Crystal record: Na2PtTe2 (Cmc21)

The starting structure is a calculated one, made by putting other elements into a structure from the Materials Project or the Crystallography Open Database and relaxing it with the learned potential PET-OMat.

Method
Our DFT code relaxed the cell in r2SCAN, with our DFT code's soft PAW datasets, plane waves to 500 eV, Gaussian smearing of 0.02 eV. A copy was also relaxed with the hybrid HSE06 (our DFT code), PBEsol (our DFT code) and the machine-learned potential PET-OMat-S.

Computing times, on virtual CPUs of a shared AMD EPYC server
Method | k-points | One run
r2SCAN (our DFT code) | 7×7×2 | 2.1 min on 1 CPU
r2SCAN (VASP) | 7×7×2 | not given
PBEsol (our DFT code) | 7×7×2 | 78 s on 1 CPU
r2SCAN+SOC (our DFT code) | 7×7×2 | 88 s on 2 CPUs
HSE06 (our DFT code) | 7×7×2 | 1.8 min on 6 CPUs
HSE12s (VASP) | 4×4×1 | not given
PET-OMat-S | n/a | under 1 s on 1 CPU
One run is the wall time to compute the 10-atom cell from scratch, at fixed geometry with those k-points, plus any analysis of its bands, orbitals and charges, which differs between methods.

Spin-orbit coupling is left out of the properties listed below, though the crystal holds Pt and Te.

Structure
The crystal is orthorhombic (Cmc21). Its primitive cell in extended XYZ format, in Å:
10
Lattice="1.9697 -5.7492 0 1.9697 5.7492 0 0 0 12.1326" pbc="T T T"
Na 1.97 -5.117 0.016
Na 1.97 5.117 6.082
Na 1.97 -2.028 2.973
Na 1.97 2.028 9.04
Te 1.97 -5.141 3.211
Te 1.97 5.141 9.277
Te 1.97 -3.176 6.161
Te 1.97 3.176 0.095
Pt 1.97 -1.588 10.755
Pt 1.97 1.588 4.688

Stability
At 0 K, PBEsol finds no imaginary vibration at the zone centre, though PET-OMat-S finds almost no stiffness against one strain.

Properties
Property | r2SCAN | HSE06 | PBEsol | PET-OMat-S
Band gap (eV) | 0.96 | 1.44 | 0.67 | n/a
Formation energy (eV/atom) | −0.822 | −0.848 | −0.654 | −0.699
Volume per atom (Å³) | 27.48 | 27.66 | 26.80 | 28.29
Bulk modulus (GPa) | n/a | n/a | 26 | n/a
Harmonic-mean electron mass (m_e) | 0.486 | n/a | 0.445 | n/a
Harmonic-mean hole mass (m_e) | 0.77 | n/a | 0.88 | n/a
Shear modulus (GPa) | n/a | n/a | 9 | n/a

In r2SCAN the gap is indirect; the valence edge is mainly Te p and Pt d; the conduction edge is mainly Te p and Pt d.